Crystal record: Tb3Co2Si3 (Cmcm)

The starting structure is Materials Project mp-1208480.

VASP relaxed the atoms and the lattice in PBE, with PBE PAW potentials (Si, Co, Tb_3), a 520 eV cutoff, Gaussian smearing of 0.1 eV and 7×7×2 k-points along the computed cell's own vectors. The spins are collinear and spin–orbit coupling is left out, so no moment has an orbital part. An atom's moment is the part within a sphere round it, so the atoms' moments needn't add up to the cell's.

Computing times, on virtual CPUs of a shared Intel Xeon server
Method | k-points | Work | Runs | Total CPU time
PBE (VASP) | 7×7×2 | 1 cell of 16 atoms, relaxed | 11 | 4.6 h
A total includes any relaxation, mostly from another method's geometry, and further runs for band edges, spin states, other properties or references, whose cells and meshes can differ.

The 4f electrons of Tb are frozen in the core, as in Tb³⁺, so no computed moment includes theirs. By Hund's rules the free ion has 9 μB, from spin and orbit together, and a crystal's field can lower that. The PBE formation energy is against the pure elements, each relaxed by the same method, and has no fitted corrections. In a test on known compounds, such values lay typically 0.05 eV per atom from measured enthalpies, and over 0.18 in one case of ten. It doesn't show whether the crystal is stable against other compounds.

The crystal is orthorhombic, Cmcm (No. 63), with a = 4.096 Å, b = 10.508 Å, c = 13.650 Å. These and the sites are of the conventional cell, and the computed one has 16 atoms.

Element | Site | Position | Spin moment in PBE, without the 4f electrons of Tb (μB)
Si | 4c | 0, 0.3305, 1/4 | 0.00
Si | 8f | 0, 0.6207, 0.0408 | 0.00
Co | 8f | 0, 0.2161, 0.0772 | 0.00
Tb | 4c | 0, 0.6383, 1/4 | 0.00
Tb | 8f | 0, 0.0809, 0.6120 | 0.00

Property | Method and value
Net spin moment of the 16-atom cell, without the 4f electrons of Tb | PBE gives 0.00 μB
Formation energy | PBE gives −0.727 eV/atom
Volume | PBE gives 18.36 Å³ per atom

In PBE the state given has no atom with a moment of 0.1 μB or more, and no gap or one of under 0.1 eV. Its spins started with sizes of 2.5 μB on Co. The crystal was first relaxed from a start with parallel spins, and two other patterns of signs were then tried at that geometry. Both ended with much the same moments as the first. An order that wasn't tried may lie lower. The relaxation kept the symmetry of the atoms and their starting spins. Any distortions of under 0.02 Å were then averaged out.